Sr3Mo2CoO9 (Cmcm)

The starting structure is that of Ba3Ru2CuO9 (Cmcm), with Cu replaced by Co, Ru replaced by Mo, and Ba replaced by Sr.

VASP relaxed the atoms and the lattice in PBE+U, with PBE PAW potentials (O, Co, Sr_sv, Mo_pv), a 520 eV cutoff, Gaussian smearing of 0.05 eV, U = 3.32 eV on Co d, U = 4.38 eV on Mo d and 5×5×2 k-points along the computed cell's own vectors. r2SCAN was run once at that geometry, with no U, from the same starting spins. The spins are collinear and spin–orbit coupling is left out, so no moment has an orbital part. An atom's moment is the part within a sphere round it, so the atoms' moments needn't add up to the cell's. In a test, such moments on V to Ni lay typically 0.2 to 0.4 μB from measured ordered moments. In a test, a search of spin orders like the one below ended with antiparallel spins for three in four known antiferromagnets, and with parallel ones for seven in eight ferromagnets.

Computing times, on virtual CPUs of a shared Intel Xeon server
Method | k-points | Work | Runs | Total CPU time
PBE+U (VASP) | 5×5×2 | 1 cell of 30 atoms, relaxed | 11 | 19 h
r2SCAN (VASP) | 5×5×2 | 1 cell of 30 atoms, fixed geometry | 1 | 3.6 h
A total includes any relaxation, mostly from another method's geometry, and further runs for band edges, spin states, other properties or references, whose cells and meshes can differ.

A machine-learned potential finds that the relaxed structure, once disturbed, distorts and gains about 19 meV per atom or more. The PBE+U formation energy is against the pure elements, each relaxed by the same method but with no U on Co or Mo. It includes the fitted corrections of Wang et al. (2021) that the Materials Project uses: −0.687 eV for each O, −1.638 eV for each Co and −3.202 eV for each Mo. In a test on known compounds, such values lay typically 0.05 eV per atom from measured enthalpies, and over 0.18 in one case of ten. It doesn't show whether the crystal is stable against other compounds.

The crystal is orthorhombic (Cmcm). Its 30-atom cell in fractional coordinates:
a, b, c = 5.745, 5.745, 13.913 Å; α, β, γ = 90°, 90°, 119.27°
O 0.8218 0.6876 0.9056
O 0.6876 0.8218 0.0944
O 0.1782 0.3124 0.4056
O 0.3124 0.1782 0.5944
O 0.1782 0.3124 0.0944
O 0.3124 0.1782 0.9056
O 0.8218 0.6876 0.5944
O 0.6876 0.8218 0.4056
O 0.1913 0.8087 0.0701
O 0.8087 0.1913 0.9299
O 0.8087 0.1913 0.5701
O 0.1913 0.8087 0.4299
O 0.5085 0.4915 0.25
O 0.4915 0.5085 0.75
O 0.4837 0.9728 0.25
O 0.9728 0.4837 0.75
O 0.5163 0.0272 0.75
O 0.0272 0.5163 0.25
Co 0 0 0
Co 0 0 0.5
Sr 0.684 0.316 0.104
Sr 0.316 0.684 0.896
Sr 0.316 0.684 0.604
Sr 0.684 0.316 0.396
Sr 0.9771 0.0229 0.75
Sr 0.0229 0.9771 0.25
Mo 0.6498 0.3502 0.8481
Mo 0.3502 0.6498 0.1519
Mo 0.3502 0.6498 0.3481
Mo 0.6498 0.3502 0.6519

Spin moments in μB, in the same order of atoms:
PBE+U: 0.03 0.03 −0.03 −0.03 0.03 0.03 −0.03 −0.03 0.00 0.00 0.00 0.00 0.00 0.00 0.00 0.00 0.00 0.00 2.70 −2.70 0.00 0.00 0.00 0.00 0.00 0.00 −0.78 −0.78 0.78 0.78
r2SCAN: 0.04 0.04 −0.02 −0.02 0.04 0.04 −0.02 −0.02 0.06 0.06 −0.01 −0.01 0.04 0.04 0.03 0.03 0.03 0.03 2.45 −2.39 0.00 0.00 0.00 0.00 0.00 0.00 0.03 0.03 0.48 0.48

Net spin moment of the 30-atom cell: PBE+U gives 0.00 μB, r2SCAN gives 1.57 μB
Formation energy: PBE+U gives −2.501 eV/atom
Volume: PBE+U gives 13.35 Å³ per atom

In PBE+U the state given has antiparallel spins that cancel, and a gap at the computed k-points. Its spins started with sizes of 4 μB on Co. The crystal was first relaxed from a start with parallel spins, and one other pattern of signs was then tried at that geometry. That lay 70 meV per atom of Co below the first state, so it was relaxed in its turn and is the one given. The first had parallel spins, with a net moment of 6.00 μB for this cell. An order that wasn't tried may lie lower. The relaxation kept the symmetry of the atoms and their starting spins. Any distortions of under 0.02 Å were then averaged out. r2SCAN reached another spin state than PBE+U did.